Crystal record: Sn11C (P3m1)

This crystal was modelled from Si11C (P3m1; itself made from Si by substitution) by replacing Si by Sn.

We optimised the atoms and lattice with plane-wave r2SCAN, keeping the symmetry. For comparison we relaxed it with the hybrid HSE06.

Computing times, on virtual CPUs of a shared AMD EPYC server
Method | k-points | One run
r2SCAN | 8×8×2 | 93 s on 1 CPU
r2SCAN+SOC | 8×8×2 | 2.2 min on 2 CPUs
HSE06 | 8×8×2 | 80 s on 8 CPUs
HSEsol | 8×8×2 | 77 s on 8 CPUs
One run is the wall time to compute the 12-atom cell from scratch, at fixed geometry with those k-points, plus any analysis of its bands, orbitals and charges, which differs between methods.

A machine-learned potential finds that this structure, once disturbed, distorts and gains at least 113 meV per atom. The formation energy's elemental references include diamond-cubic C. HSE06 tends to make a metal's bands too wide and its moments too large, so a GGA is often nearer to measurement.

data_Sn11C
_symmetry_space_group_name_H-M 'P3m1'
_symmetry_Int_Tables_number 156
_cell_length_a 4.471
_cell_length_b 4.471
_cell_length_c 22.272
_cell_angle_alpha 90
_cell_angle_beta 90
_cell_angle_gamma 120
loop_
_atom_site_label
_atom_site_fract_x
_atom_site_fract_y
_atom_site_fract_z
C1 0.3333 0.6667 0.6437
Sn1 0 0 0.0179
Sn2 0.3333 0.6667 0.1922
Sn3 0 0 0.145
Sn4 0.3333 0.6667 0.3193
Sn5 0 0 0.367
Sn6 0.3333 0.6667 0.5445
Sn7 0 0 0.4936
Sn8 0 0 0.6671
Sn9 0.3333 0.6667 0.8432
Sn10 0 0 0.796
Sn11 0.3333 0.6667 0.9705

At 0 K, r2SCAN finds no imaginary vibration at the zone centre, though the machine-learned potential MACE-MPA-0 finds it unstable, with imaginary vibration in a supercell of 48 atoms (down to 135i cm⁻¹). In r2SCAN it is unstable against its elements.

Method | Formation energy (eV/atom) | Volume per atom (Å³)
r2SCAN | 0.346 | 32.12
HSE06 | 0.375 | 31.93

It has no band gap in r2SCAN, and the states at the Fermi level are mainly Sn p. It has none in HSE06 or HSEsol either.